Crystal record: HfTaB4 (Pmmm)

This crystal was derived from HfZrB4 (Pmmm) by replacing Zr by Ta.

How was it computed?
The geometry is from r2SCAN (our DFT code, 500 eV cutoff) under symmetry constraints. Values from PBEsol (our DFT code) follow a separate relaxation.

Computing times, on virtual CPUs of a shared AMD EPYC server
Method | k-points | One run
r2SCAN (our DFT code) | 11×10×6 | 27 s on 1 CPU
PBEsol (our DFT code) | 11×10×6 | 24 s on 1 CPU
r2SCAN+SOC (our DFT code) | 11×10×6 | 59 s on 1 CPU
mBEEF (VASP) | 11×10×6 | not given
HSE06 (our DFT code) | 9×8×5 | 38 s on 2 CPUs
One run is the wall time to compute the 6-atom cell from scratch, at fixed geometry with those k-points, plus any analysis of its bands, orbitals and charges, which differs between methods.

The plasma energy is the unscreened one, from the bands' slopes on the Fermi surface, which was sampled on a fine grid of its own, and not on the k-mesh. It is not the plasmon's energy, which is shifted by transitions between bands. Among metals that have been measured, Drude fits to optical data mostly come within 10% of such values for simple and noble metals. They are up to about 40% lower for transition metals and their compounds, and lower still for strongly correlated ones. The mean over directions is a root mean square. Spin-orbit coupling can matter with Hf and Ta: in tests on metals with 5d elements, it lowered the plasma energy by 5% typically and 17% at most. The resistivity is only the part that phonons cause in a perfect, ordered crystal, by the Boltzmann equation with harmonic phonons and no thermal expansion. In tests, half of 74 compounds measured 1.1 to 2 times r2SCAN's value, or 1.2 to 2.1 times PBEsol's, in part from their defects. A quarter measured more, carbides often several times as much, and a few about a third less than was computed. Spin-orbit coupling is left out, and can matter with Hf or Ta: in tests with Ta, W, Re, Ir and Pt, leaving it out put the resistivity 4 to 36% low. The mean over directions is the inverse of the mean conductivity, and is near a polycrystal's value.

Where are the atoms?
The crystal is orthorhombic (Pmmm). Its primitive cell in JSON:
{"lattice_angstrom": [[3.1082, 0.0, 0.0], [0.0, 3.388, 0.0], [0.0, 0.0, 5.3915]], "species": ["B", "B", "B", "B", "Ta", "Hf"], "fractional": [[0.0, 0.5, 0.3348], [0.0, 0.5, 0.6652], [0.5, 0.5, 0.1692], [0.5, 0.5, 0.8308], [0.5, 0.0, 0.5], [0.0, 0.0, 0.0]]}

What does the calculation predict?
Formation energy (eV/atom): r2SCAN gives −0.880, PBEsol gives −0.905
Volume per atom (Å³): r2SCAN gives 9.46, PBEsol gives 9.35
Resistivity from phonons at 300 K (mean over directions), in μΩ cm: PBEsol gives 7.76
Drude plasma energy (mean over directions), in eV: r2SCAN gives 6.92, PBEsol gives 6.95

It has no band gap in r2SCAN, and the states at the Fermi level are mainly Ta d and Hf d. It has none in HSE06 either.

What is known of its stability?
At 0 K, r2SCAN finds an imaginary vibration in a supercell of 192 atoms, which may only come from too few k-points, though PBEsol finds no imaginary vibration in a supercell of 192 atoms.